Relaxed structures: PdN2O6

Sheets with different numbers of (100) layers were taken from layered PdN2O6, stacked as in the bulk. Each sheet stands free in vacuum, and its atoms and in-plane lattice relaxed.

PdN2O6 (P21/c), relaxed in r2SCAN+rVV10 (doubtful):
{"group": "P2_1/c", "cell": {"a": 4.612, "b": 5.926, "c": 8.141, "beta": 108.55}, "sites": [["N", "4e", 0.2938, 0.1848, 0.3279], ["O", "4e", 0.031, 0.1936, 0.2099], ["O", "4e", 0.3314, 0.192, 0.9615], ["O", "4e", 0.4985, 0.5686, 0.183], ["Pd", "2a", 0, 0, 0]]}

PdN2O6 (P21/c), relaxed in rVV10:
{"group": "P2_1/c", "cell": {"a": 4.688, "b": 5.998, "c": 8.29, "beta": 108.27}, "sites": [["N", "4e", 0.2953, 0.1828, 0.3286], ["O", "4e", 0.0319, 0.1905, 0.2118], ["O", "4e", 0.3317, 0.1939, 0.9623], ["O", "4e", 0.4964, 0.5684, 0.1828], ["Pd", "2a", 0, 0, 0]]}

A sheet of PdN2O6 (P21/c), 1 layer, relaxed in r2SCAN+rVV10 (doubtful):
18
Lattice="5.4401 0 0 0 8.2222 0 0 0 17.4842" pbc="T T F"
O 5.294 1.914 6.57
O 2.866 6.025 6.57
O 3.887 3.394 7.267
O 4.273 7.505 7.267
N 4.566 2.319 7.431
N 3.595 6.43 7.431
O 4.414 1.724 8.569
O 3.747 5.836 8.569
Pd 0 0 8.742
Pd 2.72 4.111 8.742
O 1.693 2.387 8.915
O 1.027 6.498 8.915
N 1.846 1.793 10.053
N 0.875 5.904 10.053
O 1.167 0.717 10.217
O 1.553 4.828 10.217
O 2.574 2.197 10.914
O 0.146 6.308 10.914

A sheet of PdN2O6 (P21/c), 1 layer, relaxed in rVV10:
18
Lattice="5.4925 0 0 0 8.3928 0 0 0 17.4842" pbc="T T F"
O 5.333 1.949 6.512
O 2.906 6.146 6.512
O 3.913 3.454 7.23
O 4.326 7.651 7.23
N 4.601 2.357 7.391
N 3.638 6.554 7.391
O 4.447 1.751 8.55
O 3.792 5.947 8.55
Pd 0 0 8.742
Pd 2.746 4.196 8.742
O 1.701 2.445 8.934
O 1.046 6.642 8.934
N 1.854 1.839 10.093
N 0.892 6.036 10.093
O 1.167 0.742 10.254
O 1.58 4.939 10.254
O 2.587 2.247 10.972
O 0.16 6.443 10.972

A sheet of PdN2O6 (P21/c), 2 layers, relaxed in r2SCAN+rVV10 (doubtful):
36
Lattice="5.7264 0 0 0 8.1645 0 0 0 21.9365" pbc="T T F"
O 5.504 1.926 6.564
O 3.086 6.009 6.564
O 4.038 3.354 7.243
O 4.552 7.436 7.243
N 4.754 2.306 7.419
N 3.836 6.388 7.419
O 4.613 1.707 8.557
O 3.976 5.789 8.557
Pd 5.704 0.017 8.711
Pd 2.886 4.1 8.711
O 1.787 2.402 8.854
O 1.076 6.484 8.854
N 1.822 1.843 10.014
N 1.041 5.925 10.014
O 1.113 0.797 10.173
O 1.751 4.879 10.173
O 2.48 2.264 10.931
O 0.383 6.346 10.931
O 5.343 3.266 11.005
O 3.247 7.348 11.005
O 4.614 0.651 11.764
O 3.976 4.733 11.764
N 4.686 3.686 11.923
N 3.904 7.769 11.923
O 4.65 3.128 13.082
O 3.94 7.21 13.082
Pd 0.023 1.43 13.225
Pd 2.84 5.512 13.225
O 1.75 3.822 13.379
O 1.113 7.905 13.379
N 1.891 3.224 14.517
N 0.972 7.306 14.517
O 1.175 2.176 14.694
O 1.689 6.258 14.694
O 2.641 3.603 15.372
O 0.223 7.685 15.372

A sheet of PdN2O6 (P21/c), 2 layers, relaxed in rVV10:
36
Lattice="5.7812 0 0 0 8.325 0 0 0 21.9365" pbc="T T F"
O 5.563 1.976 6.466
O 3.109 6.139 6.466
O 4.087 3.432 7.167
O 4.585 7.594 7.167
N 4.811 2.361 7.34
N 3.861 6.523 7.34
O 4.67 1.751 8.499
O 4.001 5.913 8.499
Pd 5.761 0.021 8.662
Pd 2.911 4.183 8.662
O 1.816 2.443 8.816
O 1.074 6.606 8.816
N 1.848 1.879 9.999
N 1.043 6.041 9.999
O 1.135 0.805 10.153
O 1.756 4.968 10.153
O 2.498 2.311 10.936
O 0.393 6.473 10.936
O 5.388 3.328 11
O 3.283 7.49 11
O 4.646 0.671 11.783
O 4.026 4.833 11.783
N 4.738 3.76 11.938
N 3.934 7.922 11.938
O 4.707 3.195 13.121
O 3.965 7.358 13.121
Pd 0.021 1.455 13.274
Pd 2.87 5.618 13.274
O 1.78 3.888 13.437
O 1.111 8.05 13.437
N 1.921 3.277 14.596
N 0.97 7.44 14.596
O 1.196 2.207 14.769
O 1.694 6.369 14.769
O 2.672 3.662 15.47
O 0.219 7.825 15.47
